Monoclinic Sr2ZnGeN from first principles

The starting structure is a calculated one from the Alexandria database (agm005000717).

We optimised the atoms and lattice with plane-wave r2SCAN in our DFT code, keeping the symmetry. We then ran the hybrid HSE06 (our DFT code) on the result. For comparison we relaxed it with PBEsol (our DFT code).

Computing times, on virtual CPUs of a shared AMD EPYC server
Method | k-points | One run
r2SCAN (our DFT code) | 5×8×4 | 2 min on 1 CPU
r2SCAN (VASP) | 5×8×4 | not given
PBEsol (our DFT code) | 5×8×4 | 1.7 min on 1 CPU
r2SCAN+D3(BJ)-ATM (our DFT code) | 5×8×4 | 66 s on 1 CPU
OFR2 (VASP) | 5×8×4 | not given
HISS (our DFT code) | 5×8×4 | 78 s on 6 CPUs
HSE06 (our DFT code) | 5×8×4 | 84 s on 6 CPUs
One run is the wall time to compute the 10-atom cell from scratch, at fixed geometry with those k-points, plus any analysis of its bands, orbitals and charges, which differs between methods.

HSE06 tends to make a metal's bands too wide and its moments too large, so a GGA is often nearer to measurement. The density of states is a broadened average over interpolated bands, and can be 20% or more from the value at the Fermi level itself.

Property | Method and value
Formation energy (eV/atom) | r2SCAN gives −0.650, PBEsol gives −0.576
Volume per atom (Å³) | r2SCAN gives 23.25, PBEsol gives 22.61
Bulk modulus (GPa) | PBEsol gives 51
Density of states at E_F (states/eV per atom) | r2SCAN gives 0.52, HSE06 gives 0.43, PBEsol gives 0.52
Shear modulus (GPa) | PBEsol gives 27
Debye temperature from elasticity (K) | PBEsol gives 279

It has no band gap in r2SCAN. It has none in HISS or HSE06 either.

At 0 K, PBEsol finds no imaginary vibration at the zone centre.

The crystal is monoclinic (P21/m). Its primitive cell in JSON:
{"lattice_angstrom": [[7.1641, 0.0, 0.0016], [0.0, 3.8041, 0.0], [-2.9624, 0.0, 8.5317]], "species": ["N", "N", "Zn", "Zn", "Ge", "Ge", "Sr", "Sr", "Sr", "Sr"], "fractional": [[0.8242, 0.75, 0.8304], [0.1758, 0.25, 0.1696], [0.5433, 0.75, 0.7542], [0.4567, 0.25, 0.2458], [0.6941, 0.75, 0.3024], [0.3059, 0.25, 0.6976], [0.1845, 0.75, 0.3723], [0.8155, 0.25, 0.6277], [0.1973, 0.75, 0.9689], [0.8027, 0.25, 0.0311]]}